Orthorhombic SrCaPt2Ga4 from first principles

SrCaPt2Ga4 was built from SrMgPt2Ga4 (Amm2) by replacing Mg by Ca.

Method
The geometry is from r2SCAN (our DFT code, 500 eV cutoff) under symmetry constraints. Values from PBEsol (our DFT code) and the machine-learned potential PET-OMat-S follow a separate relaxation.

Computing times, on virtual CPUs of a shared AMD EPYC server
Method | k-points | One run
r2SCAN (our DFT code) | 5×9×9 | 2.3 min on 1 CPU
PBEsol (our DFT code) | 5×9×9 | 70 s on 1 CPU
OFR2 (VASP) | 5×9×9 | not given
TPSS (VASP) | 5×9×9 | not given
HSE06 (our DFT code) | 4×7×7 | 77 s on 6 CPUs
PET-OMat-S | n/a | under 1 s on 1 CPU
One run is the wall time to compute the 8-atom cell from scratch, at fixed geometry with those k-points, plus any analysis of its bands, orbitals and charges, which differs between methods.

The resistivity is only the part that phonons cause in a perfect, ordered crystal, by the Boltzmann equation with harmonic phonons and no thermal expansion. In tests, half of 74 compounds measured 1.1 to 2 times r2SCAN's value, or 1.2 to 2.1 times PBEsol's, in part from their defects. A quarter measured more, carbides often several times as much, and a few about a third less than was computed. Spin-orbit coupling is left out, and can matter with Pt: in tests with Ta, W, Re, Ir and Pt, leaving it out put the resistivity 4 to 36% low. The mean over directions is the inverse of the mean conductivity, and is near a polycrystal's value.

Structure
The crystal is orthorhombic (Amm2). Its primitive cell in fractional coordinates:
a, b, c = 7.256, 5.788, 5.788 Å; α, β, γ = 42.55°, 90°, 90°
Ca 0.5 0.1357 0.1357
Ga 0.1979 0.7349 0.7349
Ga 0.8021 0.7349 0.7349
Ga 0.3098 0.4133 0.4133
Ga 0.6902 0.4133 0.4133
Sr 0 0.016 0.016
Pt 0 0.2932 0.2932
Pt 0.5 0.8593 0.8593

Stability
At 0 K, r2SCAN finds no imaginary vibration in a supercell of 144 atoms.

Properties
Property | r2SCAN | PBEsol | PET-OMat-S
Formation energy (eV/atom) | −0.819 | −0.760 | −0.741
Volume per atom (Å³) | 20.55 | 19.94 | 20.92
Resistivity from phonons at 300 K (mean over directions), in μΩ cm | 27.4 | 27.8 | n/a
Bulk modulus (GPa) | n/a | 63 | 63

It has no band gap in r2SCAN. It has none in HSE06 either.